Relaxed structures: Si

The crystal structure of Si was changed from Pm-3m to P21/m, R-3m, Im-3m or P63/mmc. The composition was held, and the atoms and the lattice relaxed within each structure's symmetry.

Si (Pm-3m), started as Pm-3m, unstable to distortion according to a learned potential, relaxed in rev-vdW-DF2 (Quantum ESPRESSO):
{"group": "Pm-3m", "cell": {"a": 2.541}, "sites": [["Si", "1a", 0, 0, 0]]}

Si (Cmcm), unstable to distortion according to a learned potential, relaxed in rev-vdW-DF2 (Quantum ESPRESSO):
{"group": "Cmcm", "cell": {"a": 3.55, "b": 3.64, "c": 4.992}, "sites": [["Si", "4c", 0, 0.0655, 0.75]]}

Si (Im-3m), unstable to distortion according to a learned potential, relaxed in rev-vdW-DF2 (Quantum ESPRESSO):
{"group": "Im-3m", "cell": {"a": 3.105}, "sites": [["Si", "2a", 0, 0, 0]]}

Si (P63/mmc), unstable to distortion according to a learned potential, relaxed in rev-vdW-DF2 (Quantum ESPRESSO):
{"group": "P6_3/mmc", "cell": {"a": 2.711, "c": 4.624}, "sites": [["Si", "2c", "1/3", "2/3", 0.25]]}
